Relaxed structures: Cu2GeSe3

In Cu2GeSe3, a fraction x of the Ge atoms was replaced by Si. Every composition used one cell of 12 atoms with 2 of these sites, and the atoms and the lattice relaxed.

Cu4SiGeSe6 (Cm), relaxed in PBEsol (our DFT code):
{"group": "Cm", "cell": {"a": 6.735, "b": 11.563, "c": 6.736, "beta": 108.34}, "sites": [["Cu", "4b", 0.0027, 0.1651, 0.4995], ["Cu", "4b", 0.4984, 0.1672, 0.9987], ["Ge", "2a", 0.4855, 0, 0.515], ["Se", "2a", 0.359, 0, 0.1185], ["Se", "2a", 0.382, 0.5, 0.6418], ["Se", "4b", 0.3687, 0.1734, 0.6316], ["Se", "4b", 0.3703, 0.3346, 0.1291], ["Si", "2a", 0.4858, 0.5, 0.0143]]}

Cu4SiGeSe6 (Cm), relaxed in LDA (CP2K):
{"group": "Cm", "cell": {"a": 6.698, "b": 11.492, "c": 6.699, "beta": 108.38}, "sites": [["Cu", "4b", 0.0023, 0.1653, 0.4994], ["Cu", "4b", 0.4985, 0.1672, 0.9992], ["Ge", "2a", 0.4857, 0, 0.5149], ["Se", "2a", 0.3594, 0, 0.1194], ["Se", "2a", 0.3811, 0.5, 0.6412], ["Se", "4b", 0.3691, 0.1726, 0.6313], ["Se", "4b", 0.3703, 0.3345, 0.129], ["Si", "2a", 0.4858, 0.5, 0.0142]]}
